Relaxed structures: MgZrRhCu

One point defect at a time was put into MgZrRhCu: Mg vacancy; Cu-on-Mg antisite. The perfect cell has 32 atoms. Its lattice was held, and the atoms relaxed.

A neutral Mg vacancy in MgZrRhCu (F-43m), 32-atom cell, relaxed in r2SCAN (VASP):
{"group": "F-43m", "cell": {"a": 12.767}, "sites": [["Cu", "16e", 0.1232, 0.1232, 0.3768], ["Cu", "16e", 0.1251, 0.1251, 0.8749], ["Mg", "4b", 0, 0, 0.5], ["Mg", "24g", 0.0003, 0.25, 0.25], ["Rh", "16e", 0.1244, 0.1244, 0.6244], ["Rh", "16e", 0.1254, 0.1254, 0.1254], ["Zr", "4c", 0.25, 0.25, 0.25], ["Zr", "4d", 0.25, 0.25, 0.75], ["Zr", "24f", 0, 0, 0.2465]]}

A neutral Mg vacancy in MgZrRhCu (F-43m), 32-atom cell, relaxed in PBEsol (Quantum ESPRESSO):
{"group": "F-43m", "cell": {"a": 12.684}, "sites": [["Cu", "16e", 0.1234, 0.1234, 0.3766], ["Cu", "16e", 0.1242, 0.1242, 0.8758], ["Mg", "4b", 0, 0, 0.5], ["Mg", "24g", 0.0003, 0.25, 0.25], ["Rh", "16e", 0.1245, 0.1245, 0.6245], ["Rh", "16e", 0.1247, 0.1247, 0.1247], ["Zr", "4c", 0.25, 0.25, 0.25], ["Zr", "4d", 0.25, 0.25, 0.75], ["Zr", "24f", 0, 0, 0.2468]]}

A neutral Cu-on-Mg antisite in MgZrRhCu (F-43m), 32-atom cell, relaxed in r2SCAN (VASP):
{"group": "F-43m", "cell": {"a": 12.767}, "sites": [["Cu", "4a", 0, 0, 0], ["Cu", "16e", 0.1232, 0.1232, 0.8768], ["Cu", "16e", 0.124, 0.124, 0.376], ["Mg", "4b", 0, 0, 0.5], ["Mg", "24g", 0.0001, 0.25, 0.25], ["Rh", "16e", 0.1246, 0.1246, 0.6246], ["Rh", "16e", 0.1254, 0.1254, 0.1254], ["Zr", "4c", 0.25, 0.25, 0.25], ["Zr", "4d", 0.25, 0.25, 0.75], ["Zr", "24f", 0, 0, 0.2465]]}

A neutral Cu-on-Mg antisite in MgZrRhCu (F-43m), 32-atom cell, relaxed in PBEsol (Quantum ESPRESSO):
{"group": "F-43m", "cell": {"a": 12.684}, "sites": [["Cu", "4a", 0, 0, 0], ["Cu", "16e", 0.123, 0.123, 0.877], ["Cu", "16e", 0.1241, 0.1241, 0.3759], ["Mg", "4b", 0, 0, 0.5], ["Mg", "24g", 0, 0.25, 0.25], ["Rh", "16e", 0.1246, 0.1246, 0.6246], ["Rh", "16e", 0.1253, 0.1253, 0.1253], ["Zr", "4c", 0.25, 0.25, 0.25], ["Zr", "4d", 0.25, 0.25, 0.75], ["Zr", "24f", 0, 0, 0.2465]]}
